Relaxed structures: InSbSe2

In InSbSe2, one Se atom in 14 was replaced by P, As or Br. All runs used one cell of 28 atoms, in which the atoms and the lattice relaxed.

P substituting for Se in InSbSe2 (R-3m), 1 in 14, relaxed in r2SCAN:
{"group": "R3", "cell": {"a": 11.09, "c": 21.054}, "sites": [["In", "3a", 0, 0, 0.9997], ["In", "9b", 0.0487, 0.234, 0.6662], ["In", "9b", 0.1418, 0.714, 0.9988], ["P", "3a", 0, 0, 0.7585], ["Sb", "3a", 0, 0, 0.5033], ["Sb", "9b", 0.0505, 0.2412, 0.167], ["Sb", "9b", 0.1554, 0.7106, 0.4945], ["Se", "3a", 0, 0, 0.2467], ["Se", "9b", 0.0464, 0.2372, 0.9127], ["Se", "9b", 0.0471, 0.2421, 0.4217], ["Se", "9b", 0.1408, 0.7144, 0.7562], ["Se", "9b", 0.1513, 0.7204, 0.2468]]}

P substituting for Se in InSbSe2 (R-3m), 1 in 14, relaxed in PBEsol:
{"group": "R3", "cell": {"a": 10.992, "c": 20.606}, "sites": [["In", "3a", 0, 0, 0], ["In", "9b", 0.0463, 0.2299, 0.6675], ["In", "9b", 0.1415, 0.7146, 0.9994], ["P", "3a", 0, 0, 0.7565], ["Sb", "3a", 0, 0, 0.5017], ["Sb", "9b", 0.0509, 0.2406, 0.1671], ["Sb", "9b", 0.1539, 0.7104, 0.4955], ["Se", "3a", 0, 0, 0.2469], ["Se", "9b", 0.0456, 0.2374, 0.9134], ["Se", "9b", 0.0477, 0.2401, 0.4206], ["Se", "9b", 0.1427, 0.7152, 0.7546], ["Se", "9b", 0.1461, 0.7165, 0.2468]]}

As substituting for Se in InSbSe2 (R-3m), 1 in 14, relaxed in r2SCAN:
{"group": "R3", "cell": {"a": 11.122, "c": 21.069}, "sites": [["As", "3a", 0, 0, 0.2452], ["In", "3a", 0, 0, 0.001], ["In", "9b", 0.0465, 0.8082, 0.6681], ["In", "9b", 0.1442, 0.4271, 0.0022], ["Sb", "3a", 0, 0, 0.4976], ["Sb", "9b", 0.0439, 0.8181, 0.1714], ["Sb", "9b", 0.1435, 0.4253, 0.4995], ["Se", "3a", 0, 0, 0.7527], ["Se", "9b", 0.046, 0.8062, 0.9096], ["Se", "9b", 0.0563, 0.8197, 0.4192], ["Se", "9b", 0.1391, 0.4267, 0.2444], ["Se", "9b", 0.1448, 0.4298, 0.7536]]}

As substituting for Se in InSbSe2 (R-3m), 1 in 14, relaxed in PBEsol:
{"group": "R3", "cell": {"a": 11.016, "c": 20.666}, "sites": [["As", "3a", 0, 0, 0.2469], ["In", "3a", 0, 0, 0.0002], ["In", "9b", 0.0469, 0.8074, 0.6671], ["In", "9b", 0.1445, 0.431, 0.001], ["Sb", "3a", 0, 0, 0.4981], ["Sb", "9b", 0.045, 0.817, 0.1703], ["Sb", "9b", 0.1427, 0.4269, 0.4995], ["Se", "3a", 0, 0, 0.7532], ["Se", "9b", 0.0483, 0.809, 0.9111], ["Se", "9b", 0.0513, 0.8144, 0.4192], ["Se", "9b", 0.1411, 0.4275, 0.2456], ["Se", "9b", 0.1424, 0.4289, 0.7534]]}

Br substituting for Se in InSbSe2 (R-3m), 1 in 14, relaxed in r2SCAN:
{"group": "R3", "cell": {"a": 11.315, "c": 21.23}, "sites": [["Br", "3a", 0, 0, 0.2511], ["In", "3a", 0, 0, 0], ["In", "9b", 0.0483, 0.8113, 0.6665], ["In", "9b", 0.1319, 0.4175, 0.0012], ["Sb", "3a", 0, 0, 0.502], ["Sb", "9b", 0.0529, 0.7958, 0.1632], ["Sb", "9b", 0.1369, 0.4343, 0.5], ["Se", "3a", 0, 0, 0.7578], ["Se", "9b", 0.0399, 0.8014, 0.423], ["Se", "9b", 0.0512, 0.8135, 0.9092], ["Se", "9b", 0.1439, 0.4249, 0.7589], ["Se", "9b", 0.1484, 0.4342, 0.2409]]}

Br substituting for Se in InSbSe2 (R-3m), 1 in 14, relaxed in PBEsol:
{"group": "R3", "cell": {"a": 11.165, "c": 20.707}, "sites": [["Br", "3a", 0, 0, 0.2484], ["In", "3a", 0, 0, 0.0003], ["In", "9b", 0.0477, 0.8112, 0.6662], ["In", "9b", 0.1331, 0.4167, 0.0014], ["Sb", "3a", 0, 0, 0.5018], ["Sb", "9b", 0.0515, 0.7981, 0.1628], ["Sb", "9b", 0.1406, 0.4318, 0.5003], ["Se", "3a", 0, 0, 0.7563], ["Se", "9b", 0.0468, 0.8094, 0.9109], ["Se", "9b", 0.0469, 0.8089, 0.4222], ["Se", "9b", 0.1445, 0.4309, 0.244], ["Se", "9b", 0.1458, 0.4278, 0.7566]]}
